Computed properties of HgBiAs (R3m)

HgBiAs was derived from HgSbAs (R3m) by replacing Sb by Bi.

How was it computed?
Structure relaxed by PBEsol in the program VASP. Also run on that structure: the hybrid HSE06 (VASP). Relaxed separately: the machine-learned potential PET-OMAD-S and r2SCAN (VASP).

Computing times, on virtual CPUs of a shared Intel Xeon server
Method | k-points | One run
PBEsol (VASP) | 11×11×11 | not given
OFR2 (VASP) | 11×11×11 | not given
r2SCAN (VASP) | 11×11×11 | not given
r2SCAN (GPAW) | 11×11×11 | 3.7 min on 8 CPUs
HSE06 (VASP) | 10×10×10 | not given
RPA@r2SCAN (VASP) | n/a | not given
PET-OMAD-S | n/a | under 1 s on 1 CPU
One run is the wall time to compute the 3-atom cell from scratch, at fixed geometry with those k-points, plus any analysis of its bands, orbitals and charges, which differs between methods. HSE06 (VASP) takes its exact exchange from every second k-point along each axis. The RPA's time for a cell covers about twenty starts of its program, on the primitive cell and several k-meshes, which count as one run.

HSE06 tends to make a metal's bands too wide and its moments too large, so a GGA is often nearer to measurement. The density of states is a broadened average over interpolated bands, and can be 20% or more from the value at the Fermi level itself.

Where are the atoms?
The crystal is trigonal (R3m). Its primitive cell in extended XYZ format, in Å:
3
Lattice="2.0067 3.4756 0 -2.0067 3.4756 0 0 -2.3171 5.8674" pbc="T T T"
As 0 4.634 2.008
Bi 0 2.317 3.621
Hg 0 0 0.12

What does the calculation predict?
Property | Method and value
Formation energy (eV/atom) | PBEsol gives 0.081, PET-OMAD-S gives 0.075, r2SCAN gives 0.051
Volume per atom (Å³) | PBEsol gives 27.28, PET-OMAD-S gives 27.29, r2SCAN gives 31.70
Bulk modulus (GPa) | PET-OMAD-S gives 25
Density of states within 0.4 eV of E_F (states/eV per atom) | PBEsol gives 0.33, HSE06 gives 0.27, r2SCAN gives 0.14

It has no band gap in PBEsol. It has none in HSE06 either.

What is known of its stability?
At 0 K, PET-OMAD-S finds no imaginary vibration in a supercell of 24 atoms. In PBEsol it is unstable against its elements. The RPA's numerical error is about 5 meV per atom in a crystal with a clear gap and 15 in one without, or at times three times that, so it doesn't resolve smaller differences. In RPA@r2SCAN (VASP), at the PBEsol geometry and so with some strain energy, this crystal's formation energy from the elements is 0.107 eV/atom.